Relaxed structures: PbSe

Films of PbSe with (110) faces were cut to different thicknesses. Each has the bulk's composition, and bare surfaces. The in-plane lattice was held at the bulk's, and all atoms relaxed.

The (110) surface of PbSe (Fm-3m), 4.3 Å film, relaxed in PBEsol (VASP):
4
Lattice="4.3159 0 0 0 6.1037 0 0 0 15.1567" pbc="T T F"
Pb 2.158 3.052 6.599
Se 2.158 0 6.748
Se 0 3.052 8.409
Pb 0 0 8.557

The (110) surface of PbSe (Fm-3m), 6.5 Å film, relaxed in PBEsol (VASP):
6
Lattice="4.3159 0 0 0 6.1037 0 0 0 17.3134" pbc="T T F"
Se 2.158 0 6.594
Pb 2.158 3.052 6.637
Pb 0 0 8.657
Se 0 3.052 8.657
Se 2.158 0 10.719
Pb 2.158 3.052 10.676

The (110) surface of PbSe (Fm-3m), 8.6 Å film, relaxed in PBEsol (VASP):
8
Lattice="4.3159 0 0 0 6.1037 0 0 0 19.4701" pbc="T T F"
Se 2.158 0 6.6
Pb 2.158 3.052 6.58
Se 0 3.052 8.428
Pb 0 0 8.466
Se 2.158 0 11.042
Pb 2.158 3.052 11.004
Pb 0 0 12.89
Se 0 3.052 12.871

The (110) surface of PbSe (Fm-3m), 10.8 Å film, relaxed in PBEsol (VASP):
10
Lattice="4.3159 0 0 0 6.1037 0 0 0 21.6268" pbc="T T F"
Se 2.158 0 6.584
Pb 2.158 3.052 6.643
Pb 0 0 8.558
Se 0 3.052 8.584
Se 2.158 0 10.813
Pb 2.158 3.052 10.813
Se 0 3.052 13.042
Pb 0 0 13.068
Se 2.158 0 15.043
Pb 2.158 3.052 14.984
